Relaxed structures: ThAu

In ThAu, one Th atom in 12 was replaced by Zr, Ba or Hf. All runs used one cell of 24 atoms, in which the atoms and the lattice relaxed.

Zr substituting for Th in ThAu (Cmcm), 1 in 12, relaxed in r2SCAN:
{"group": "Imm2", "cell": {"a": 9.15, "b": 11.506, "c": 11.667}, "sites": [["Au", "2a", 0, 0, 0.4757], ["Au", "2b", 0, 0.5, 0.9546], ["Au", "4c", 0.2456, 0, 0.3052], ["Au", "4d", 0, 0.1552, 0.9496], ["Au", "4d", 0, 0.3315, 0.4446], ["Au", "8e", 0.2417, 0.1525, 0.7913], ["Th", "2b", 0, 0.5, 0.2238], ["Th", "4c", 0.2426, 0.5, 0.5275], ["Th", "4d", 0, 0.1673, 0.2269], ["Th", "4d", 0, 0.3318, 0.7272], ["Th", "8e", 0.2467, 0.3278, 0.0209], ["Zr", "2a", 0, 0, 0.7351]]}

Zr substituting for Th in ThAu (Cmcm), 1 in 12, relaxed in PBEsol:
{"group": "Imm2", "cell": {"a": 9.063, "b": 11.242, "c": 11.606}, "sites": [["Au", "2a", 0, 0, 0.4677], ["Au", "2b", 0, 0.5, 0.9497], ["Au", "4c", 0.2461, 0, 0.304], ["Au", "4d", 0, 0.1566, 0.949], ["Au", "4d", 0, 0.3337, 0.4448], ["Au", "8e", 0.2435, 0.1531, 0.7948], ["Th", "2b", 0, 0.5, 0.2202], ["Th", "4c", 0.2448, 0.5, 0.5284], ["Th", "4d", 0, 0.168, 0.2265], ["Th", "4d", 0, 0.3301, 0.7266], ["Th", "8e", 0.2484, 0.3296, 0.0234], ["Zr", "2a", 0, 0, 0.7308]]}

Ba substituting for Th in ThAu (Cmcm), 1 in 12, relaxed in r2SCAN:
{"group": "Imm2", "cell": {"a": 9.376, "b": 11.895, "c": 11.479}, "sites": [["Au", "2a", 0, 0, 0.4419], ["Au", "2b", 0, 0.5, 0.9602], ["Au", "4c", 0.2446, 0.5, 0.7882], ["Au", "4d", 0, 0.1823, 0.9603], ["Au", "4d", 0, 0.3378, 0.4658], ["Au", "8e", 0.2415, 0.3225, 0.2942], ["Ba", "2a", 0, 0, 0.7307], ["Th", "2b", 0, 0.5, 0.2345], ["Th", "4c", 0.239, 0, 0.0132], ["Th", "4d", 0, 0.1636, 0.2264], ["Th", "4d", 0, 0.3368, 0.7351], ["Th", "8e", 0.244, 0.1646, 0.5195]]}

Ba substituting for Th in ThAu (Cmcm), 1 in 12, relaxed in PBEsol:
{"group": "Imm2", "cell": {"a": 9.21, "b": 11.429, "c": 11.626}, "sites": [["Au", "2a", 0, 0, 0.8017], ["Au", "2b", 0, 0.5, 0.3069], ["Au", "4c", 0.2485, 0, 0.9555], ["Au", "4d", 0, 0.1698, 0.2918], ["Au", "4d", 0, 0.3258, 0.7959], ["Au", "8e", 0.2446, 0.1773, 0.4492], ["Ba", "2b", 0, 0.5, 0.025], ["Th", "2a", 0, 0, 0.52], ["Th", "4c", 0.2473, 0.5, 0.7324], ["Th", "4d", 0, 0.164, 0.0223], ["Th", "4d", 0, 0.3348, 0.5253], ["Th", "8e", 0.2471, 0.1638, 0.7258]]}

Hf substituting for Th in ThAu (Cmcm), 1 in 12, relaxed in r2SCAN:
{"group": "Imm2", "cell": {"a": 9.143, "b": 11.527, "c": 11.633}, "sites": [["Au", "2a", 0, 0, 0.7957], ["Au", "2b", 0, 0.5, 0.2685], ["Au", "4c", 0.2441, 0.5, 0.4444], ["Au", "4d", 0, 0.1695, 0.3067], ["Au", "4d", 0, 0.3486, 0.7995], ["Au", "8e", 0.2394, 0.3504, 0.9601], ["Hf", "2b", 0, 0.5, 0.0144], ["Th", "2a", 0, 0, 0.5272], ["Th", "4c", 0.2395, 0, 0.2215], ["Th", "4d", 0, 0.1687, 0.022], ["Th", "4d", 0, 0.3322, 0.523], ["Th", "8e", 0.2454, 0.1731, 0.73]]}

Hf substituting for Th in ThAu (Cmcm), 1 in 12, relaxed in PBEsol:
{"group": "Imm2", "cell": {"a": 9.062, "b": 11.27, "c": 11.561}, "sites": [["Au", "2a", 0, 0, 0.4741], ["Au", "2b", 0, 0.5, 0.95], ["Au", "4c", 0.2447, 0, 0.3052], ["Au", "4d", 0, 0.1529, 0.9493], ["Au", "4d", 0, 0.3331, 0.4432], ["Au", "8e", 0.2416, 0.1503, 0.7931], ["Hf", "2a", 0, 0, 0.732], ["Th", "2b", 0, 0.5, 0.2192], ["Th", "4c", 0.2419, 0.5, 0.5299], ["Th", "4d", 0, 0.1679, 0.2266], ["Th", "4d", 0, 0.3299, 0.7273], ["Th", "8e", 0.247, 0.3281, 0.0223]]}
